Nb4Rh (R-3m)

The starting structure is a calculated one from the Alexandria database (agm005544098).

r2SCAN: meta-GGA DFT (our DFT code), gave the structure
HSE06: hybrid DFT (our DFT code), at the r2SCAN geometry
PBEsol: plane-wave DFT (our DFT code), relaxed for itself
PET-OMat-S: machine-learned potential, relaxed for itself

Computing times, on virtual CPUs of a shared AMD EPYC server
Method | k-points | One run
r2SCAN (our DFT code) | 10×10×10 | 42 s on 1 CPU
r2SCAN (VASP) | 10×10×10 | not given
PBEsol (our DFT code) | 10×10×10 | 27 s on 1 CPU
r2SCAN-L (VASP) | 10×10×10 | not given
r2SCAN (our DFT code, second run) | 10×10×10 | 31 s on 1 CPU
HSE06 (our DFT code) | 10×10×10 | 46 s on 8 CPUs
HISS (our DFT code) | 10×10×10 | 47 s on 8 CPUs
PET-OMat-S | n/a | under 1 s on 1 CPU
One run is the wall time to compute the 5-atom cell from scratch, at fixed geometry with those k-points, plus any analysis of its bands, orbitals and charges, which differs between methods.

HSE06 tends to make a metal's bands too wide and its moments too large, so a GGA is often nearer to measurement. The density of states is a broadened average over interpolated bands, and can be 20% or more from the value at the Fermi level itself.

Property | r2SCAN | HSE06 | PBEsol | PET-OMat-S
Formation energy (eV/atom) | −0.180 | n/a | −0.163 | −0.156
Volume per atom (Å³) | 17.05 | n/a | 16.64 | 17.41
Bulk modulus (GPa) | n/a | n/a | 207 | 187
Density of states at E_F (states/eV per atom) | 0.79 | 0.58 | 0.84 | n/a
Shear modulus (GPa) | n/a | n/a | 74 | 61
Debye temperature from elasticity (K) | n/a | n/a | 365 | 336
Highest phonon at Γ (cm⁻¹) | n/a | n/a | 233 | 220

It has no band gap in r2SCAN, and the states at the Fermi level are mainly Nb d. It has none in HSE06 or HISS either.

At 0 K, PBEsol finds no imaginary vibration at the zone centre.

The crystal is trigonal, R-3m (No. 166, hexagonal axes), with a = 4.606 Å, c = 13.919 Å. Its sites are Nb 6c (0, 0, 0.1980), 6c (0, 0, 0.3999); Rh 3a (0, 0, 0).